Relaxed structures: Ta3Mo4

The crystal structure of Ta3Mo4 was changed from I4/mmm to R3m or I4mm. The composition was held, and the atoms and the lattice relaxed within each structure's symmetry.

Ta3Mo4 (I4/mmm), relaxed in PBEsol (VASP):
{"group": "I4/mmm", "cell": {"a": 3.183, "c": 22.374}, "sites": [["Mo", "4e", 0, 0, 0.2834], ["Mo", "4e", 0, 0, 0.4278], ["Ta", "2a", 0, 0, 0], ["Ta", "4e", 0, 0, 0.1427]]}

Ta3Mo4 (R3m), relaxed in PBEsol (VASP):
{"group": "R3m", "cell": {"a": 4.501, "c": 19.408}, "sites": [["Mo", "3a", 0, 0, 0.2854], ["Mo", "3a", 0, 0, 0.5737], ["Mo", "3a", 0, 0, 0.7157], ["Mo", "3a", 0, 0, 0.8576], ["Ta", "3a", 0, 0, 0.1475], ["Ta", "3a", 0, 0, 0.4272], ["Ta", "3a", 0, 0, 0.9998]]}

Ta3Mo4 (I4mm), relaxed in PBEsol (VASP):
{"group": "I4mm", "cell": {"a": 3.181, "c": 22.432}, "sites": [["Mo", "2a", 0, 0, 0.1482], ["Mo", "2a", 0, 0, 0.2856], ["Mo", "2a", 0, 0, 0.4297], ["Mo", "2a", 0, 0, 0.7175], ["Ta", "2a", 0, 0, 0.0002], ["Ta", "2a", 0, 0, 0.5774], ["Ta", "2a", 0, 0, 0.8582]]}
